Relaxed structures: TiPt3

In TiPt3, one Pt atom in 24 was replaced by Al, Fe or Co. All runs used one cell of 32 atoms, in which the atoms and the lattice relaxed.

Al substituting for Pt in TiPt3 (Pm-3m), 1 in 24, relaxed in r2SCAN:
{"group": "P4/mmm", "cell": {"a": 7.877, "c": 7.765}, "sites": [["Al", "1a", 0, 0, 0], ["Pt", "1b", 0, 0, 0.5], ["Pt", "1c", 0.5, 0.5, 0], ["Pt", "1d", 0.5, 0.5, 0.5], ["Pt", "2e", 0, 0.5, 0.5], ["Pt", "2f", 0, 0.5, 0], ["Pt", "8s", 0, 0.2485, 0.2412], ["Pt", "8t", 0.2489, 0.5, 0.2519], ["Ti", "4j", 0.2573, 0.2573, 0], ["Ti", "4k", 0.2485, 0.2485, 0.5]]}

Al substituting for Pt in TiPt3 (Pm-3m), 1 in 24, relaxed in PBEsol:
{"group": "P4/mmm", "cell": {"a": 7.832, "c": 7.73}, "sites": [["Al", "1a", 0, 0, 0], ["Pt", "1b", 0, 0, 0.5], ["Pt", "1c", 0.5, 0.5, 0], ["Pt", "1d", 0.5, 0.5, 0.5], ["Pt", "2e", 0, 0.5, 0.5], ["Pt", "2f", 0, 0.5, 0], ["Pt", "8s", 0, 0.2489, 0.2423], ["Pt", "8t", 0.249, 0.5, 0.2517], ["Ti", "4j", 0.257, 0.257, 0], ["Ti", "4k", 0.2484, 0.2484, 0.5]]}

Fe substituting for Pt in TiPt3 (Pm-3m), 1 in 24, spin-polarized, relaxed in r2SCAN:
{"group": "P4/mmm", "cell": {"a": 7.817, "c": 7.841}, "sites": [["Fe", "1a", 0, 0, 0], ["Pt", "1b", 0, 0, 0.5], ["Pt", "1c", 0.5, 0.5, 0], ["Pt", "1d", 0.5, 0.5, 0.5], ["Pt", "2e", 0, 0.5, 0.5], ["Pt", "2f", 0, 0.5, 0], ["Pt", "8s", 0, 0.2484, 0.2454], ["Pt", "8t", 0.2494, 0.5, 0.2511], ["Ti", "4j", 0.2462, 0.2462, 0], ["Ti", "4k", 0.2501, 0.2501, 0.5]]}

Fe substituting for Pt in TiPt3 (Pm-3m), 1 in 24, spin-polarized, relaxed in PBEsol:
{"group": "P4/mmm", "cell": {"a": 7.763, "c": 7.797}, "sites": [["Fe", "1a", 0, 0, 0], ["Pt", "1b", 0, 0, 0.5], ["Pt", "1c", 0.5, 0.5, 0], ["Pt", "1d", 0.5, 0.5, 0.5], ["Pt", "2e", 0, 0.5, 0.5], ["Pt", "2f", 0, 0.5, 0], ["Pt", "8s", 0, 0.2476, 0.2457], ["Pt", "8t", 0.2496, 0.5, 0.2508], ["Ti", "4j", 0.2435, 0.2435, 0], ["Ti", "4k", 0.2504, 0.2504, 0.5]]}

Co substituting for Pt in TiPt3 (Pm-3m), 1 in 24, relaxed in r2SCAN:
{"group": "P4/mmm", "cell": {"a": 7.812, "c": 7.82}, "sites": [["Co", "1a", 0, 0, 0], ["Pt", "1b", 0, 0, 0.5], ["Pt", "1c", 0.5, 0.5, 0], ["Pt", "1d", 0.5, 0.5, 0.5], ["Pt", "2e", 0, 0.5, 0.5], ["Pt", "2f", 0, 0.5, 0], ["Pt", "8s", 0, 0.2469, 0.2449], ["Pt", "8t", 0.2495, 0.5, 0.2507], ["Ti", "4j", 0.244, 0.244, 0], ["Ti", "4k", 0.2506, 0.2506, 0.5]]}

Co substituting for Pt in TiPt3 (Pm-3m), 1 in 24, relaxed in PBEsol:
{"group": "P4/mmm", "cell": {"a": 7.769, "c": 7.78}, "sites": [["Co", "1a", 0, 0, 0], ["Pt", "1b", 0, 0, 0.5], ["Pt", "1c", 0.5, 0.5, 0], ["Pt", "1d", 0.5, 0.5, 0.5], ["Pt", "2e", 0, 0.5, 0.5], ["Pt", "2f", 0, 0.5, 0], ["Pt", "8s", 0, 0.247, 0.2454], ["Pt", "8t", 0.2495, 0.5, 0.2506], ["Ti", "4j", 0.2441, 0.2441, 0], ["Ti", "4k", 0.2505, 0.2505, 0.5]]}
